Relaxed structures: Al3GaO4

Biaxial strain was applied to Al3GaO4 in the (001) plane. Positive strain is tensile. Indices refer to the conventional cell of the ordered crystal (C2). The atoms and the rest of the lattice relaxed, so that the only stress is the imposed one.

Al3GaO4 (C2), relaxed in HSE06 (VASP):
{"group": "C2", "cell": {"a": 4.995, "b": 8.29, "c": 4.998, "beta": 97.33}, "sites": [["Al", "2a", 0, 0.1668, 0], ["Al", "2b", 0, 0.3369, 0.5], ["Al", "2b", 0, 0.6525, 0.5], ["Ga", "2a", 0, 0.8657, 0], ["O", "4c", 0.2444, 0.2625, 0.2619], ["O", "4c", 0.2493, 0.2265, 0.7558]]}

Al3GaO4 (C2), -2% biaxial strain in the (001) plane, relaxed in HSE06 (VASP):
{"group": "C2", "cell": {"a": 4.895, "b": 8.125, "c": 5.015, "beta": 98.01}, "sites": [["Al", "2a", 0, 0.1665, 0], ["Al", "2b", 0, 0.3373, 0.5], ["Al", "2b", 0, 0.6521, 0.5], ["Ga", "2a", 0, 0.8659, 0], ["O", "4c", 0.2454, 0.267, 0.261], ["O", "4c", 0.2496, 0.2221, 0.7547]]}

Al3GaO4 (C2), -2% biaxial strain in the (001) plane, relaxed in PBEsol (VASP):
{"group": "C2", "cell": {"a": 4.897, "b": 8.134, "c": 5.016, "beta": 99.3}, "sites": [["Al", "2a", 0, 0.1659, 0], ["Al", "2b", 0, 0.3378, 0.5], ["Al", "2b", 0, 0.6517, 0.5], ["Ga", "2a", 0, 0.8668, 0], ["O", "4c", 0.2456, 0.272, 0.2611], ["O", "4c", 0.25, 0.2169, 0.7548]]}

Al3GaO4 (C2), -2% biaxial strain in the (001) plane, relaxed in r2SCAN (VASP):
{"group": "C2", "cell": {"a": 4.889, "b": 8.119, "c": 5.007, "beta": 98.26}, "sites": [["Al", "2a", 0, 0.1667, 0], ["Al", "2b", 0, 0.3371, 0.5], ["Al", "2b", 0, 0.6523, 0.5], ["Ga", "2a", 0, 0.867, 0], ["O", "4c", 0.2455, 0.2685, 0.2608], ["O", "4c", 0.2494, 0.2199, 0.7542]]}

Al3GaO4 (C2), -1% biaxial strain in the (001) plane, relaxed in HSE06 (VASP):
{"group": "C2", "cell": {"a": 4.945, "b": 8.208, "c": 5.005, "beta": 97.58}, "sites": [["Al", "2a", 0, 0.1666, 0], ["Al", "2b", 0, 0.3372, 0.5], ["Al", "2b", 0, 0.6523, 0.5], ["Ga", "2a", 0, 0.8658, 0], ["O", "4c", 0.2449, 0.2646, 0.2613], ["O", "4c", 0.2494, 0.2245, 0.7551]]}

Al3GaO4 (C2), -1% biaxial strain in the (001) plane, relaxed in PBEsol (VASP):
{"group": "C2", "cell": {"a": 4.947, "b": 8.217, "c": 5.007, "beta": 98.85}, "sites": [["Al", "2a", 0, 0.166, 0], ["Al", "2b", 0, 0.3377, 0.5], ["Al", "2b", 0, 0.6519, 0.5], ["Ga", "2a", 0, 0.8667, 0], ["O", "4c", 0.2452, 0.2695, 0.2613], ["O", "4c", 0.2497, 0.2193, 0.7551]]}

Al3GaO4 (C2), -1% biaxial strain in the (001) plane, relaxed in r2SCAN (VASP):
{"group": "C2", "cell": {"a": 4.939, "b": 8.202, "c": 4.999, "beta": 97.77}, "sites": [["Al", "2a", 0, 0.1669, 0], ["Al", "2b", 0, 0.337, 0.5], ["Al", "2b", 0, 0.6526, 0.5], ["Ga", "2a", 0, 0.8668, 0], ["O", "4c", 0.2451, 0.2659, 0.261], ["O", "4c", 0.2491, 0.2225, 0.7545]]}

Al3GaO4 (C2), +1% biaxial strain in the (001) plane, relaxed in HSE06 (VASP):
{"group": "C2", "cell": {"a": 5.046, "b": 8.373, "c": 4.993, "beta": 97.34}, "sites": [["Al", "2a", 0, 0.1672, 0], ["Al", "2b", 0, 0.3364, 0.5], ["Al", "2b", 0, 0.6526, 0.5], ["Ga", "2a", 0, 0.8657, 0], ["O", "4c", 0.2437, 0.261, 0.2629], ["O", "4c", 0.2492, 0.228, 0.757]]}

Al3GaO4 (C2), +1% biaxial strain in the (001) plane, relaxed in PBEsol (VASP):
{"group": "C2", "cell": {"a": 5.047, "b": 8.383, "c": 4.995, "beta": 98.34}, "sites": [["Al", "2a", 0, 0.1665, 0], ["Al", "2b", 0, 0.3372, 0.5], ["Al", "2b", 0, 0.6524, 0.5], ["Ga", "2a", 0, 0.8664, 0], ["O", "4c", 0.2442, 0.2653, 0.2623], ["O", "4c", 0.2492, 0.2234, 0.7564]]}

Al3GaO4 (C2), +1% biaxial strain in the (001) plane, relaxed in r2SCAN (VASP):
{"group": "C2", "cell": {"a": 5.04, "b": 8.367, "c": 4.987, "beta": 97.41}, "sites": [["Al", "2a", 0, 0.1675, 0], ["Al", "2b", 0, 0.3363, 0.5], ["Al", "2b", 0, 0.653, 0.5], ["Ga", "2a", 0, 0.8667, 0], ["O", "4c", 0.244, 0.2621, 0.2623], ["O", "4c", 0.2489, 0.2261, 0.756]]}

Al3GaO4 (C2), +2% biaxial strain in the (001) plane, relaxed in HSE06 (VASP):
{"group": "C2", "cell": {"a": 5.095, "b": 8.456, "c": 4.99, "beta": 97.57}, "sites": [["Al", "2a", 0, 0.1677, 0], ["Al", "2b", 0, 0.3358, 0.5], ["Al", "2b", 0, 0.6527, 0.5], ["Ga", "2a", 0, 0.8657, 0], ["O", "4c", 0.2429, 0.2599, 0.2644], ["O", "4c", 0.2491, 0.2291, 0.7586]]}

Al3GaO4 (C2), +2% biaxial strain in the (001) plane, relaxed in PBEsol (VASP):
{"group": "C2", "cell": {"a": 5.097, "b": 8.466, "c": 4.99, "beta": 98.3}, "sites": [["Al", "2a", 0, 0.1669, 0], ["Al", "2b", 0, 0.3367, 0.5], ["Al", "2b", 0, 0.6527, 0.5], ["Ga", "2a", 0, 0.8663, 0], ["O", "4c", 0.2435, 0.2638, 0.2632], ["O", "4c", 0.2491, 0.2249, 0.7574]]}

Al3GaO4 (C2), +2% biaxial strain in the (001) plane, relaxed in r2SCAN (VASP):
{"group": "C2", "cell": {"a": 5.09, "b": 8.45, "c": 4.983, "beta": 97.51}, "sites": [["Al", "2a", 0, 0.168, 0], ["Al", "2b", 0, 0.3358, 0.5], ["Al", "2b", 0, 0.6532, 0.5], ["Ga", "2a", 0, 0.8667, 0], ["O", "4c", 0.2432, 0.2608, 0.2635], ["O", "4c", 0.2488, 0.2274, 0.7574]]}

Al3GaO4 (C2), +2% biaxial strain in the (001) plane, other dimensions held, relaxed in HSE06 (VASP):
{"group": "C2", "cell": {"a": 5.095, "b": 8.456, "c": 5.0, "beta": 97.52}, "sites": [["Al", "2a", 0, 0.1679, 0], ["Al", "2b", 0, 0.3357, 0.5], ["Al", "2b", 0, 0.6527, 0.5], ["Ga", "2a", 0, 0.8657, 0], ["O", "4c", 0.2428, 0.2595, 0.2647], ["O", "4c", 0.2492, 0.2294, 0.7589]]}

Al3GaO4 (C2), +2% biaxial strain in the (001) plane, other dimensions held, relaxed in PBEsol (VASP):
{"group": "C2", "cell": {"a": 5.097, "b": 8.466, "c": 5.003, "beta": 98.71}, "sites": [["Al", "2a", 0, 0.1671, 0], ["Al", "2b", 0, 0.3365, 0.5], ["Al", "2b", 0, 0.6526, 0.5], ["Ga", "2a", 0, 0.8663, 0], ["O", "4c", 0.2435, 0.2643, 0.2638], ["O", "4c", 0.2491, 0.2245, 0.758]]}

Al3GaO4 (C2), +2% biaxial strain in the (001) plane, other dimensions held, relaxed in r2SCAN (VASP):
{"group": "C2", "cell": {"a": 5.09, "b": 8.45, "c": 4.995, "beta": 97.63}, "sites": [["Al", "2a", 0, 0.1682, 0], ["Al", "2b", 0, 0.3356, 0.5], ["Al", "2b", 0, 0.6531, 0.5], ["Ga", "2a", 0, 0.8667, 0], ["O", "4c", 0.2431, 0.2607, 0.2639], ["O", "4c", 0.2489, 0.2275, 0.7578]]}
